Relaxed structures: Sn2Te3

In Sn2Te3, every Te atom was replaced by S or Se. Each began in the structure of Sn2Te3, and the atoms and the lattice relaxed within its symmetry.

Sn2S3 (R-3m), relaxed in rVV10:
{"group": "R-3m", "cell": {"a": 3.814, "c": 59.787}, "sites": [["S", "6c", 0, 0, 0.261], ["S", "6c", 0, 0, 0.3565], ["S", "6c", 0, 0, 0.4523], ["Sn", "6c", 0, 0, 0.0477], ["Sn", "6c", 0, 0, 0.1427]]}

Sn2S3 (R-3m), relaxed in r2SCAN+rVV10 (doubtful: it relaxed to a cell whose proportions differ from the given one's by over 8%):
{"group": "R-3m", "cell": {"a": 3.683, "c": 64.547}, "sites": [["S", "6c", 0, 0, 0.2648], ["S", "6c", 0, 0, 0.3567], ["S", "6c", 0, 0, 0.4487], ["Sn", "6c", 0, 0, 0.046], ["Sn", "6c", 0, 0, 0.1379]]}

Sn2Se3 (R-3m), relaxed in r2SCAN+rVV10:
{"group": "R-3m", "cell": {"a": 3.898, "c": 61.388}, "sites": [["Se", "6c", 0, 0, 0.258], ["Se", "6c", 0, 0, 0.3579], ["Se", "6c", 0, 0, 0.4569], ["Sn", "6c", 0, 0, 0.0498], ["Sn", "6c", 0, 0, 0.1477]]}

Sn2Se3 (R-3m), held on the lattice of Sn2Te3, relaxed in rVV10:
{"group": "R-3m", "cell": {"a": 4.354, "c": 61.657}, "sites": [["Se", "6c", 0, 0, 0.2686], ["Se", "6c", 0, 0, 0.3491], ["Se", "6c", 0, 0, 0.4571], ["Sn", "6c", 0, 0, 0.041], ["Sn", "6c", 0, 0, 0.1459]]}

Sn2Se3 (R-3m), held on the lattice of Sn2Te3, relaxed in r2SCAN+rVV10 (doubtful: it relaxed to a cell whose proportions differ from the given one's by over 8%):
{"group": "R-3m", "cell": {"a": 4.173, "c": 65.035}, "sites": [["Se", "6c", 0, 0, 0.2676], ["Se", "6c", 0, 0, 0.354], ["Se", "6c", 0, 0, 0.4611], ["Sn", "6c", 0, 0, 0.0432], ["Sn", "6c", 0, 0, 0.1488]]}
